Relaxed structures: SnWO5

In SnWO5, every Sn atom was replaced by Ge or Hf. Each began in the structure of SnWO5, and the atoms and the lattice relaxed within its symmetry.

GeWO5 (Amm2), relaxed in PBE (VASP):
{"group": "Amm2", "cell": {"a": 3.727, "b": 3.768, "c": 12.79}, "sites": [["Ge", "2a", 0, 0, 0.1409], ["O", "2a", 0, 0, 0.3268], ["O", "2a", 0, 0, 0.6901], ["O", "2a", 0, 0, 0.9951], ["O", "2b", 0.5, 0, 0.1456], ["O", "2b", 0.5, 0, 0.8489], ["W", "2a", 0, 0, 0.8526]]}

GeWO5 (Pmn21), held on the lattice of SnWO5, relaxed in PBE (VASP):
{"group": "Pmn2_1", "cell": {"a": 3.817, "b": 3.893, "c": 13.661}, "sites": [["Ge", "2a", 0, 0.9929, 0.8647], ["O", "2a", 0, 0.4978, 0.8691], ["O", "2a", 0, 0.4978, 0.1492], ["O", "2a", 0, 0.9954, 0.0092], ["O", "2a", 0, 0.9971, 0.6617], ["O", "2a", 0, 0.9997, 0.3024], ["W", "2a", 0, 0.9584, 0.1437]]}
